Crystal record: NbMo2Co3 (P-6m2)

NbMo2Co3 was built from WMo2Ru3 (P-6m2; itself made from MoRu by substitution) by replacing W by Nb, then replacing Ru by Co.

How was it computed?
VASP relaxed the cell in PBEsol, with PBE PAW potentials (Co, Nb_sv, Mo_sv), a 450 eV cutoff, Gaussian smearing of 0.1 eV. That geometry also served for r2SCAN (VASP). A copy was also relaxed with the machine-learned potential MACE-MPA-0.

Computing times, on virtual CPUs of a shared Intel Xeon server
Method | k-points | One run
PBEsol (VASP) | 17×17×3 | not given
r2SCAN (VASP) | 17×17×3 | not given
RPA@PBEsol (VASP) | n/a | not given
MACE-MPA-0 | n/a | under 1 s on 1 CPU
PBEsol+DMFT (w2dynamics) | 14×14×4 | 13 min on 16 CPUs
One run is the wall time to compute the 6-atom cell from scratch, at fixed geometry with those k-points, plus any analysis of its bands, orbitals and charges, which differs between methods. The RPA's time for a cell covers about twenty starts of its program, on the primitive cell and several k-meshes, which count as one run. DMFT's k-points and times are for primitive cells, which can have fewer atoms, and one run covers its bands and all the iterations of its loop.

The density of states is a broadened average over interpolated bands, and can be 20% or more from the value at the Fermi level itself. The spins were started parallel, and another order may lie lower.

Where are the atoms?
The crystal is hexagonal (P-6m2). Its primitive cell in fractional coordinates:
a, b, c = 2.687, 2.687, 12.573 Å; α, β, γ = 90°, 90°, 120°
Mo 0.6667 0.3333 0.3358
Mo 0.6667 0.3333 0.6642
Co 0.3333 0.6667 0.1738
Co 0.3333 0.6667 0.5
Co 0.3333 0.6667 0.8262
Nb 0.6667 0.3333 0

What is known of its stability?
At 0 K, MACE-MPA-0 finds no imaginary vibration at the zone centre. In PBEsol it is unstable against its elements. The RPA's numerical error is about 5 meV per atom in a crystal with a clear gap and 15 in one without (40 in a magnetic metal), or at times three times that, so it doesn't resolve smaller differences. Its formation energies count from magnetic elements whose own energies can be 0.1 to 0.2 eV per atom off. In RPA@PBEsol (VASP), at the PBEsol geometry and so with some strain energy, this crystal's formation energy from the elements is 0.280 eV/atom.

What does the calculation predict?
Property | Method and value
Formation energy (eV/atom) | PBEsol gives 0.192, MACE-MPA-0 gives 0.248
Spin moment per atom (μB) | PBEsol gives 0.25, r2SCAN gives 0.45
Volume per atom (Å³) | PBEsol gives 13.11, MACE-MPA-0 gives 13.61
Bulk modulus (GPa) | MACE-MPA-0 gives 209
Density of states within 0.4 eV of E_F (states/eV per atom) | PBEsol gives 1.15, r2SCAN gives 0.98

It has no band gap in PBEsol, and the states at the Fermi level are mainly Co d and Mo d. Dynamical mean-field theory (PBEsol+DMFT in w2dynamics; U = 7.3 eV and J = 0.88 eV on Co d; U = 3.2 eV and J = 0.53 eV on Mo d; U = 3 eV and J = 0.48 eV on Nb d) describes the paramagnet at 600 K. Such results depend on U and J. The paramagnet is a Fermi liquid. It has a mass enhancement of 1.6 and no large unscreened d moment.